Relaxed structures: Mg5ZnO6

Hydrostatic pressure was applied to Mg5ZnO6. The atoms and the lattice relaxed at each pressure.

Mg5ZnO6 (P-6m2), relaxed in LDA (SIESTA):
{"group": "P-6m2", "cell": {"a": 3.466, "c": 12.56}, "sites": [["Mg", "1d", "1/3", "2/3", 0.5], ["Mg", "2g", 0, 0, 0.3339], ["Mg", "2h", "1/3", "2/3", 0.1658], ["O", "1b", 0, 0, 0.5], ["O", "1c", "1/3", "2/3", 0], ["O", "2g", 0, 0, 0.168], ["O", "2h", "1/3", "2/3", 0.3335], ["Zn", "1a", 0, 0, 0]]}

Mg5ZnO6 (P-6m2), at 2 GPa, relaxed in r2SCAN (VASP):
{"group": "P-6m2", "cell": {"a": 3.461, "c": 12.562}, "sites": [["Mg", "1d", "1/3", "2/3", 0.5], ["Mg", "2g", 0, 0, 0.3349], ["Mg", "2h", "1/3", "2/3", 0.1676], ["O", "1b", 0, 0, 0.5], ["O", "1c", "1/3", "2/3", 0], ["O", "2g", 0, 0, 0.1699], ["O", "2h", "1/3", "2/3", 0.3344], ["Zn", "1a", 0, 0, 0]]}

Mg5ZnO6 (P-6m2), at 2 GPa, relaxed in PBEsol (VASP):
{"group": "P-6m2", "cell": {"a": 3.47, "c": 12.593}, "sites": [["Mg", "1d", "1/3", "2/3", 0.5], ["Mg", "2g", 0, 0, 0.3345], ["Mg", "2h", "1/3", "2/3", 0.1669], ["O", "1b", 0, 0, 0.5], ["O", "1c", "1/3", "2/3", 0], ["O", "2g", 0, 0, 0.1693], ["O", "2h", "1/3", "2/3", 0.3341], ["Zn", "1a", 0, 0, 0]]}

Mg5ZnO6 (P-6m2), at 2 GPa, relaxed in LDA (SIESTA):
{"group": "P-6m2", "cell": {"a": 3.449, "c": 12.512}, "sites": [["Mg", "1d", "1/3", "2/3", 0.5], ["Mg", "2g", 0, 0, 0.334], ["Mg", "2h", "1/3", "2/3", 0.1661], ["O", "1b", 0, 0, 0.5], ["O", "1c", "1/3", "2/3", 0], ["O", "2g", 0, 0, 0.1682], ["O", "2h", "1/3", "2/3", 0.3336], ["Zn", "1a", 0, 0, 0]]}

Mg5ZnO6 (P-6m2), at 4 GPa, relaxed in r2SCAN (VASP):
{"group": "P-6m2", "cell": {"a": 3.446, "c": 12.512}, "sites": [["Mg", "1d", "1/3", "2/3", 0.5], ["Mg", "2g", 0, 0, 0.3349], ["Mg", "2h", "1/3", "2/3", 0.1676], ["O", "1b", 0, 0, 0.5], ["O", "1c", "1/3", "2/3", 0], ["O", "2g", 0, 0, 0.1699], ["O", "2h", "1/3", "2/3", 0.3344], ["Zn", "1a", 0, 0, 0]]}

Mg5ZnO6 (P-6m2), at 4 GPa, relaxed in PBEsol (VASP):
{"group": "P-6m2", "cell": {"a": 3.454, "c": 12.54}, "sites": [["Mg", "1d", "1/3", "2/3", 0.5], ["Mg", "2g", 0, 0, 0.3345], ["Mg", "2h", "1/3", "2/3", 0.167], ["O", "1b", 0, 0, 0.5], ["O", "1c", "1/3", "2/3", 0], ["O", "2g", 0, 0, 0.1694], ["O", "2h", "1/3", "2/3", 0.3341], ["Zn", "1a", 0, 0, 0]]}

Mg5ZnO6 (P-6m2), at 4 GPa, relaxed in LDA (SIESTA):
{"group": "P-6m2", "cell": {"a": 3.433, "c": 12.46}, "sites": [["Mg", "1d", "1/3", "2/3", 0.5], ["Mg", "2g", 0, 0, 0.334], ["Mg", "2h", "1/3", "2/3", 0.1661], ["O", "1b", 0, 0, 0.5], ["O", "1c", "1/3", "2/3", 0], ["O", "2g", 0, 0, 0.1683], ["O", "2h", "1/3", "2/3", 0.3336], ["Zn", "1a", 0, 0, 0]]}

Mg5ZnO6 (P-6m2), at 8 GPa, relaxed in r2SCAN (VASP):
{"group": "P-6m2", "cell": {"a": 3.418, "c": 12.419}, "sites": [["Mg", "1d", "1/3", "2/3", 0.5], ["Mg", "2g", 0, 0, 0.3348], ["Mg", "2h", "1/3", "2/3", 0.1675], ["O", "1b", 0, 0, 0.5], ["O", "1c", "1/3", "2/3", 0], ["O", "2g", 0, 0, 0.1699], ["O", "2h", "1/3", "2/3", 0.3343], ["Zn", "1a", 0, 0, 0]]}

Mg5ZnO6 (P-6m2), at 8 GPa, relaxed in PBEsol (VASP):
{"group": "P-6m2", "cell": {"a": 3.425, "c": 12.443}, "sites": [["Mg", "1d", "1/3", "2/3", 0.5], ["Mg", "2g", 0, 0, 0.3346], ["Mg", "2h", "1/3", "2/3", 0.167], ["O", "1b", 0, 0, 0.5], ["O", "1c", "1/3", "2/3", 0], ["O", "2g", 0, 0, 0.1696], ["O", "2h", "1/3", "2/3", 0.3341], ["Zn", "1a", 0, 0, 0]]}

Mg5ZnO6 (P-6m2), at 8 GPa, relaxed in LDA (SIESTA):
{"group": "P-6m2", "cell": {"a": 3.405, "c": 12.365}, "sites": [["Mg", "1d", "1/3", "2/3", 0.5], ["Mg", "2g", 0, 0, 0.3341], ["Mg", "2h", "1/3", "2/3", 0.1664], ["O", "1b", 0, 0, 0.5], ["O", "1c", "1/3", "2/3", 0], ["O", "2g", 0, 0, 0.1686], ["O", "2h", "1/3", "2/3", 0.3337], ["Zn", "1a", 0, 0, 0]]}
